Relaxed structures: InGaSSe

Sheets with different numbers of (0001) layers were taken from layered InGaSSe, stacked as in the bulk. Indices refer to the conventional cell of the ordered crystal (R3m). Each sheet stands free in vacuum, and its atoms and in-plane lattice relaxed.

A sheet of InGaSSe (R3m), 3 layers, relaxed in PBE+D3(BJ) (GPAW):
12
Lattice="3.8015 0 0 -1.9008 3.2922 0 0 0 34.0357" pbc="T T F"
Se 0 2.195 6.491
In 0 0 7.903
Ga 0 0 10.519
S 0 2.195 11.532
Se 1.901 1.097 14.501
In 0 2.195 15.908
Ga 0 2.195 18.523
S 1.901 1.097 19.533
Se 0 0 22.505
In 1.901 1.097 23.913
Ga 1.901 1.097 26.53
S 0 0 27.546
